Relaxed structures: ZrSnSe4

In a sheet of ZrSnSe4, a fraction x of the Se atoms was replaced by S. Every composition used one cell of 6 atoms with 4 of these sites, and the atoms and the in-plane lattice relaxed.

A sheet of ZrSnSe3S, relaxed in LDA (VASP):
6
Lattice="3.6527 0 0 0 6.5783 0 0 0 16.1418" pbc="T T F"
Se 1.826 1.277 6.484
Se 0 4.236 6.531
Sn 0 6.529 7.9
Zr 1.826 3.332 8.321
S 1.826 5.55 9.455
Se 0 2.1 9.734

A sheet of ZrSnSe2S2, relaxed in LDA (VASP):
6
Lattice="3.6081 0 0 0 6.4962 0 0 0 16.1003" pbc="T T F"
Se 0 4.304 6.409
S 1.804 1.117 6.624
Sn 0 0 8.05
Zr 1.804 3.248 8.05
S 1.804 5.38 9.476
Se 0 2.192 9.691

A sheet of ZrSnSeS3, relaxed in LDA (VASP):
6
Lattice="3.587 0 0 0 6.4444 0 0 0 16.0589" pbc="T T F"
S 0 4.345 6.488
S 1.793 0.991 6.63
Zr 1.793 3.236 7.771
Sn 0 0.041 8.203
S 1.793 5.22 9.475
Se 0 2.279 9.61
